Crystal record: Zn3CSe (R32)

Zn3CSe was modelled from Zn3CO (R32; itself made from Ca3N2 by substitution) by replacing O by Se.

Method
VASP relaxed the cell in rev-vdW-DF2, with PBE PAW potentials (C, Zn, Se), a 520 eV cutoff, Gaussian smearing of 0.02 eV. That geometry also served for the hybrid HSE06@PBE (GPAW) and mBJ (VASP).

Computing times, on virtual CPUs of a shared server
Method | k-points | One run
rev-vdW-DF2 (VASP) | 5×5×5 | not given
mBJ (VASP) | 5×5×5 | not given
HSE06@PBE (GPAW) | 3×3×3 | 3.5 min on 4 CPUs
One run is the wall time to compute the 10-atom cell from scratch, at fixed geometry with those k-points, plus any analysis of its bands, orbitals and charges, which differs between methods.

An atom moved by 0.8 Å as the cell relaxed, so its bonds may not be those that it was built with. A machine-learned potential finds that this structure, once disturbed, distorts and gains at least 8 meV per atom. The formation energy's elemental references include diamond-cubic C.

Structure
data_Zn3CSe
_symmetry_space_group_name_H-M 'R32'
_symmetry_Int_Tables_number 155
_cell_length_a 6.114
_cell_length_b 6.114
_cell_length_c 15.575
_cell_angle_alpha 90
_cell_angle_beta 90
_cell_angle_gamma 120
loop_
_atom_site_label
_atom_site_fract_x
_atom_site_fract_y
_atom_site_fract_z
C1 0 0 0.3921
Se1 0 0 0.1242
Zn1 0 0.7516 0.5
Zn2 0 0.4908 0

Properties
Property | Method and value
Band gap (eV) | rev-vdW-DF2 gives 1.01, HSE06@PBE gives 1.81, mBJ gives 1.95
Formation energy (eV/atom) | rev-vdW-DF2 gives 0.158
Volume per atom (Å³) | rev-vdW-DF2 gives 16.81

In rev-vdW-DF2 the gap is nearly direct; the valence edge is mainly Se p and C p; the conduction edge is mainly Zn p.

Stability
In rev-vdW-DF2 it is unstable against its elements.